Relaxed structures: Ru7Co

A uniaxial stress strained Ru7Co along [001]. Positive strain is tensile. The atoms and the rest of the lattice relaxed, so that the only stress is the imposed one.

Ru7Co (P4/mmm), relaxed in r2SCAN (our DFT code):
{"group": "P4/mmm", "cell": {"a": 5.301, "c": 3.745}, "sites": [["Co", "1b", 0, 0, 0.5], ["Ru", "1d", 0.5, 0.5, 0.5], ["Ru", "2e", 0, 0.5, 0.5], ["Ru", "4j", 0.2449, 0.2449, 0]]}

Ru7Co (P4/mmm), -0.8% uniaxial strain along [001], relaxed in PBEsol (VASP):
{"group": "P4/mmm", "cell": {"a": 5.29, "c": 3.7}, "sites": [["Co", "1b", 0, 0, 0.5], ["Ru", "1d", 0.5, 0.5, 0.5], ["Ru", "2e", 0, 0.5, 0.5], ["Ru", "4j", 0.2454, 0.2454, 0]]}

Ru7Co (P4/mmm), -0.8% uniaxial strain along [001], relaxed in r2SCAN (our DFT code):
{"group": "P4/mmm", "cell": {"a": 5.314, "c": 3.715}, "sites": [["Co", "1b", 0, 0, 0.5], ["Ru", "1d", 0.5, 0.5, 0.5], ["Ru", "2e", 0, 0.5, 0.5], ["Ru", "4j", 0.2447, 0.2447, 0]]}

Ru7Co (P4/mmm), +0.8% uniaxial strain along [001], relaxed in PBEsol (VASP):
{"group": "P4/mmm", "cell": {"a": 5.265, "c": 3.759}, "sites": [["Co", "1b", 0, 0, 0.5], ["Ru", "1d", 0.5, 0.5, 0.5], ["Ru", "2e", 0, 0.5, 0.5], ["Ru", "4j", 0.2458, 0.2458, 0]]}

Ru7Co (P4/mmm), +0.8% uniaxial strain along [001], relaxed in r2SCAN (our DFT code):
{"group": "P4/mmm", "cell": {"a": 5.288, "c": 3.775}, "sites": [["Co", "1b", 0, 0, 0.5], ["Ru", "1d", 0.5, 0.5, 0.5], ["Ru", "2e", 0, 0.5, 0.5], ["Ru", "4j", 0.2452, 0.2452, 0]]}

Ru7Co (P4/mmm), +1.6% uniaxial strain along [001], relaxed in PBEsol (VASP):
{"group": "P4/mmm", "cell": {"a": 5.252, "c": 3.789}, "sites": [["Co", "1b", 0, 0, 0.5], ["Ru", "1d", 0.5, 0.5, 0.5], ["Ru", "2e", 0, 0.5, 0.5], ["Ru", "4j", 0.246, 0.246, 0]]}

Ru7Co (P4/mmm), +1.6% uniaxial strain along [001], relaxed in r2SCAN (our DFT code):
{"group": "P4/mmm", "cell": {"a": 5.275, "c": 3.805}, "sites": [["Co", "1b", 0, 0, 0.5], ["Ru", "1d", 0.5, 0.5, 0.5], ["Ru", "2e", 0, 0.5, 0.5], ["Ru", "4j", 0.2454, 0.2454, 0]]}

Ru7Co (P4/mmm), +1.6% uniaxial strain along [001], other dimensions held, relaxed in PBEsol (VASP):
{"group": "P4/mmm", "cell": {"a": 5.277, "c": 3.789}, "sites": [["Co", "1b", 0, 0, 0.5], ["Ru", "1d", 0.5, 0.5, 0.5], ["Ru", "2e", 0, 0.5, 0.5], ["Ru", "4j", 0.246, 0.246, 0]]}

Ru7Co (P4/mmm), +1.6% uniaxial strain along [001], other dimensions held, relaxed in r2SCAN (our DFT code):
{"group": "P4/mmm", "cell": {"a": 5.3, "c": 3.805}, "sites": [["Co", "1b", 0, 0, 0.5], ["Ru", "1d", 0.5, 0.5, 0.5], ["Ru", "2e", 0, 0.5, 0.5], ["Ru", "4j", 0.2453, 0.2453, 0]]}
